Tetragonal BaAu3Ga4 from first principles

This crystal was modelled from BaCu3Ga4 (P4/mmm; itself made from SrAu3Ga4 by substitution) by replacing Cu by Au.

We optimised the atoms and lattice with plane-wave PBE in VASP, keeping the symmetry. For comparison we relaxed it with the machine-learned potential PET-OMat-S.

Computing times, on virtual CPUs of a shared server
Method | k-points | One run
PBE (VASP) | 8×8×4 | 4.6 min on 1 CPU
r2SCAN (VASP) | 8×8×4 | 6.8 min on 6 CPUs
PET-OMat-S | n/a | under 1 s on 1 CPU
One run is the wall time to compute the 8-atom cell from scratch, at fixed geometry with those k-points, plus any analysis of its bands, orbitals and charges, which differs between methods.

The density of states is a broadened average over interpolated bands, and can be 20% or more from the value at the Fermi level itself.

The crystal is tetragonal, P4/mmm (No. 123), with a = 4.565 Å, c = 8.576 Å. Its sites are Au 2h (1/2, 1/2, 0.332), 1a (0, 0, 0); Ga 4i (0, 1/2, 0.169); Ba 1b (0, 0, 1/2).

Property | PBE | PET-OMat-S
Formation energy (eV/atom) | −0.473 | −0.472
Volume per atom (Å³) | 22.34 | 22.38
Bulk modulus (GPa) | n/a | 61
Density of states at E_F (states/eV per atom) | 0.43 | n/a

It has no band gap in PBE.

At 0 K, PET-OMat-S finds no imaginary vibration in a supercell of 64 atoms.